MnPBr (Pca21)

The starting structure is that of MnS2 (Pa-3), with S replaced by equal parts of P and Br in one ordered arrangement.

We optimised the atoms and lattice with plane-wave PBE in Quantum ESPRESSO, keeping the symmetry. For comparison we relaxed it with the machine-learned potential PET-OMat-S.

Computing times, on virtual CPUs of a shared server
Method | k-points | One run
PBE (Quantum ESPRESSO) | 5×5×5 | 6.1 min on 8 CPUs
PET-OMat-S | n/a | under 1 s on 1 CPU
One run is the wall time to compute the 12-atom cell from scratch, at fixed geometry with those k-points, plus any analysis of its bands, orbitals and charges, which differs between methods.

The density of states is a broadened average over interpolated bands, and can be 20% or more from the value at the Fermi level itself. The formation energy's elemental references include the Br2 molecule, antiferromagnetic fcc Mn and orthorhombic P. Bulk MnPBr was computed with parallel spins. At its relaxed geometry under PBE, the lower of two antiparallel starts ends about 55 meV per magnetic atom lower, so the moment, gap and stability given are not the ground state's.

data_MnPBr
_symmetry_space_group_name_H-M 'Pca21'
_symmetry_Int_Tables_number 29
_cell_length_a 5.838
_cell_length_b 6.072
_cell_length_c 5.773
_cell_angle_alpha 90
_cell_angle_beta 90
_cell_angle_gamma 90
loop_
_atom_site_label
_atom_site_fract_x
_atom_site_fract_y
_atom_site_fract_z
P1 0.3536 0.4133 0.3576
Mn1 0.4744 0.2874 0.01
Br1 0.8705 0.1157 0.1324

Property | PBE | PET-OMat-S
Formation energy (eV/atom) | −0.136 | −0.205
Spin moment per atom (μB) | 0.34 | n/a
Volume per atom (Å³) | 17.05 | 16.66
Bulk modulus (GPa) | n/a | 82
Density of states within 0.4 eV of E_F (states/eV per atom) | 0.66 | n/a

It has no band gap in PBE, and the states at the Fermi level are mainly Mn d. Local-orbital LDA in the program SIESTA disagrees on the density of states within 0.4 eV of E_F, giving 0.83 states/eV per atom.

At 0 K, PET-OMat-S finds no imaginary vibration at the zone centre.